Relaxed structures: TiTaNbAl9

In TiTaNbAl9, one Al atom in 27 (next to 8 Al, 1 Nb, 1 Ta and 2 Ti) was replaced by Zn, Ga or Cd. All runs used one cell of 36 atoms, in which the atoms and the lattice relaxed.

Zn substituting for Al (next to 8 Al, 1 Nb, 1 Ta and 2 Ti) in TiTaNbAl9 (Fmm2), 1 in 27, relaxed in PBE (VASP):
{"group": "Fmm2", "cell": {"a": 8.622, "b": 16.318, "c": 16.331}, "sites": [["Al", "4a", 0, 0, 0.165], ["Al", "4a", 0, 0, 0.8354], ["Al", "8b", 0.25, 0.25, 0.0832], ["Al", "8b", 0.25, 0.25, 0.25], ["Al", "8b", 0.25, 0.25, 0.4168], ["Al", "8c", 0, 0.1661, 0.9996], ["Al", "8c", 0, 0.1663, 0.3353], ["Al", "8c", 0, 0.1663, 0.6651], ["Al", "16e", 0.2484, 0.083, 0.417], ["Al", "16e", 0.2486, 0.0831, 0.5831], ["Al", "16e", 0.25, 0.0833, 0.75], ["Nb", "4a", 0, 0, 0.332], ["Nb", "8c", 0, 0.1669, 0.8329], ["Ta", "4a", 0, 0, 0.6679], ["Ta", "8c", 0, 0.1669, 0.167], ["Ti", "4a", 0, 0, 0], ["Ti", "8c", 0, 0.1675, 0.5001], ["Zn", "4a", 0, 0, 0.4999]]}

Ga substituting for Al (next to 8 Al, 1 Nb, 1 Ta and 2 Ti) in TiTaNbAl9 (Fmm2), 1 in 27, relaxed in PBE (VASP):
{"group": "Fmm2", "cell": {"a": 8.626, "b": 16.325, "c": 16.324}, "sites": [["Al", "4a", 0, 0, 0.5016], ["Al", "4a", 0, 0, 0.832], ["Al", "8b", 0.25, 0.25, 0.0836], ["Al", "8b", 0.25, 0.25, 0.2497], ["Al", "8b", 0.25, 0.25, 0.4166], ["Al", "8c", 0, 0.1665, 0.3318], ["Al", "8c", 0, 0.1665, 0.0019], ["Al", "8c", 0, 0.1669, 0.6663], ["Al", "16e", 0.2486, 0.0834, 0.7499], ["Al", "16e", 0.2487, 0.0834, 0.5834], ["Al", "16e", 0.25, 0.0833, 0.4166], ["Ga", "4a", 0, 0, 0.1664], ["Nb", "4a", 0, 0, 0.0002], ["Nb", "8c", 0, 0.1668, 0.4993], ["Ta", "4a", 0, 0, 0.3331], ["Ta", "8c", 0, 0.1668, 0.834], ["Ti", "4a", 0, 0, 0.6666], ["Ti", "8c", 0, 0.1657, 0.1667]]}

Cd substituting for Al (next to 8 Al, 1 Nb, 1 Ta and 2 Ti) in TiTaNbAl9 (Fmm2), 1 in 27, relaxed in PBE (VASP):
{"group": "Fmm2", "cell": {"a": 8.643, "b": 16.38, "c": 16.419}, "sites": [["Al", "4a", 0, 0, 0.1641], ["Al", "4a", 0, 0, 0.8362], ["Al", "8b", 0.25, 0.25, 0.0834], ["Al", "8b", 0.25, 0.25, 0.25], ["Al", "8b", 0.25, 0.25, 0.4167], ["Al", "8c", 0, 0.1652, 0.9996], ["Al", "8c", 0, 0.1661, 0.3352], ["Al", "8c", 0, 0.1661, 0.6651], ["Al", "16e", 0.2493, 0.0839, 0.9159], ["Al", "16e", 0.2493, 0.0839, 0.0841], ["Al", "16e", 0.25, 0.0833, 0.75], ["Cd", "4a", 0, 0, 0.4997], ["Nb", "4a", 0, 0, 0.3283], ["Nb", "8c", 0, 0.1671, 0.8328], ["Ta", "4a", 0, 0, 0.6715], ["Ta", "8c", 0, 0.1671, 0.1671], ["Ti", "4a", 0, 0, 0], ["Ti", "8c", 0, 0.1711, 0.5001]]}
